Relaxed structures: K2O6BrCl

In K2O6BrCl, one Cl atom in 4 was replaced by Se or I. All runs used one cell of 40 atoms, in which the atoms and the lattice relaxed.

K2O6BrCl (R3m), relaxed in r2SCAN+rVV10:
{"group": "R3m", "cell": {"a": 5.829, "c": 16.186}, "sites": [["Br", "3a", 0, 0, 0.7465], ["Cl", "3a", 0, 0, 0.2534], ["K", "3a", 0, 0, 0.4905], ["K", "3a", 0, 0, 0.9901], ["O", "9b", 0.0336, 0.5168, 0.4557], ["O", "9b", 0.0592, 0.5296, 0.9558]]}

Se substituting for Cl in K2O6BrCl (R3m), 1 in 4, spin-polarized, relaxed in r2SCAN:
{"group": "R3m", "cell": {"a": 11.77, "c": 16.7}, "sites": [["Br", "3a", 0, 0, 0.2533], ["Br", "9b", 0.1675, 0.3351, 0.5867], ["Cl", "9b", 0, 0.5, 0.746], ["K", "3a", 0, 0, 0.0075], ["K", "3a", 0, 0, 0.5035], ["K", "9b", 0.1669, 0.3338, 0.339], ["K", "9b", 0.1684, 0.3369, 0.8396], ["O", "9b", 0.0743, 0.1485, 0.2123], ["O", "9b", 0.0766, 0.1532, 0.7134], ["O", "9b", 0.1824, 0.0912, 0.879], ["O", "9b", 0.1975, 0.0987, 0.3782], ["O", "18c", 0.019, 0.2605, 0.5458], ["O", "18c", 0.0309, 0.2653, 0.0451], ["Se", "3a", 0, 0, 0.7477]]}

Se substituting for Cl in K2O6BrCl (R3m), 1 in 4, spin-polarized, relaxed in PBEsol:
{"group": "R3m", "cell": {"a": 11.724, "c": 16.85}, "sites": [["Br", "3a", 0, 0, 0.7543], ["Br", "9b", 0.1675, 0.335, 0.087], ["Cl", "9b", 0.0004, 0.5002, 0.246], ["K", "3a", 0, 0, 0.0022], ["K", "3a", 0, 0, 0.5044], ["K", "9b", 0.1673, 0.3347, 0.8373], ["K", "9b", 0.1687, 0.3374, 0.3376], ["O", "9b", 0.0751, 0.1501, 0.7136], ["O", "9b", 0.0774, 0.1548, 0.2134], ["O", "9b", 0.1809, 0.0905, 0.3794], ["O", "9b", 0.1963, 0.0982, 0.8787], ["O", "18c", 0.0173, 0.2595, 0.0466], ["O", "18c", 0.0294, 0.2644, 0.5453], ["Se", "3a", 0, 0, 0.2481]]}

Se substituting for Cl in K2O6BrCl (R3m), 1 in 4, spin-polarized, relaxed in r2SCAN+rVV10:
{"group": "R3m", "cell": {"a": 11.692, "c": 16.158}, "sites": [["Br", "3a", 0, 0, 0.7535], ["Br", "9b", 0.1678, 0.3355, 0.0868], ["Cl", "9b", 0.0001, 0.5001, 0.2463], ["K", "3a", 0, 0, 0.0074], ["K", "3a", 0, 0, 0.5123], ["K", "9b", 0.1668, 0.3337, 0.8431], ["K", "9b", 0.1682, 0.3364, 0.3428], ["O", "9b", 0.0747, 0.1493, 0.7108], ["O", "9b", 0.077, 0.1539, 0.212], ["O", "9b", 0.1809, 0.0904, 0.3776], ["O", "9b", 0.1967, 0.0983, 0.8773], ["O", "18c", 0.0185, 0.2607, 0.0441], ["O", "18c", 0.03, 0.2649, 0.544], ["Se", "3a", 0, 0, 0.2481]]}

I substituting for Cl in K2O6BrCl (R3m), 1 in 4, relaxed in r2SCAN:
{"group": "R3m", "cell": {"a": 11.853, "c": 16.679}, "sites": [["Br", "3a", 0, 0, 0.2538], ["Br", "9b", 0.0005, 0.5002, 0.2538], ["Cl", "9b", 0.1669, 0.3337, 0.0787], ["I", "3a", 0, 0, 0.7616], ["K", "3a", 0, 0, 0.0091], ["K", "3a", 0, 0, 0.5067], ["K", "9b", 0.1678, 0.3356, 0.3376], ["K", "9b", 0.1714, 0.3428, 0.8387], ["O", "9b", 0.0737, 0.1474, 0.2124], ["O", "9b", 0.0784, 0.1567, 0.7115], ["O", "9b", 0.1843, 0.0922, 0.8798], ["O", "9b", 0.1983, 0.0991, 0.3772], ["O", "18c", 0.0198, 0.2607, 0.5452], ["O", "18c", 0.0318, 0.2658, 0.0447]]}

I substituting for Cl in K2O6BrCl (R3m), 1 in 4, relaxed in PBEsol:
{"group": "R3m", "cell": {"a": 11.799, "c": 16.796}, "sites": [["Br", "3a", 0, 0, 0.7544], ["Br", "9b", 0.0002, 0.5001, 0.754], ["Cl", "9b", 0.1667, 0.3335, 0.5786], ["I", "3a", 0, 0, 0.2629], ["K", "3a", 0, 0, 0.0044], ["K", "3a", 0, 0, 0.5066], ["K", "9b", 0.1686, 0.3372, 0.8361], ["K", "9b", 0.1719, 0.3439, 0.3371], ["O", "9b", 0.0745, 0.149, 0.7133], ["O", "9b", 0.0793, 0.1587, 0.2128], ["O", "9b", 0.1824, 0.0912, 0.3797], ["O", "9b", 0.1971, 0.0986, 0.8774], ["O", "18c", 0.0182, 0.2597, 0.046], ["O", "18c", 0.0302, 0.2648, 0.5448]]}

I substituting for Cl in K2O6BrCl (R3m), 1 in 4, relaxed in r2SCAN+rVV10:
{"group": "R3m", "cell": {"a": 11.779, "c": 16.132}, "sites": [["Br", "3a", 0, 0, 0.2536], ["Br", "9b", 0.0008, 0.5004, 0.2541], ["Cl", "9b", 0.167, 0.334, 0.079], ["I", "3a", 0, 0, 0.7619], ["K", "3a", 0, 0, 0.0143], ["K", "3a", 0, 0, 0.5111], ["K", "9b", 0.1672, 0.3344, 0.3415], ["K", "9b", 0.1706, 0.3411, 0.8423], ["O", "9b", 0.0741, 0.1481, 0.2106], ["O", "9b", 0.0787, 0.1573, 0.7095], ["O", "9b", 0.1835, 0.0918, 0.8787], ["O", "9b", 0.1972, 0.0986, 0.3763], ["O", "18c", 0.0192, 0.2604, 0.5435], ["O", "18c", 0.0312, 0.2658, 0.0436]]}
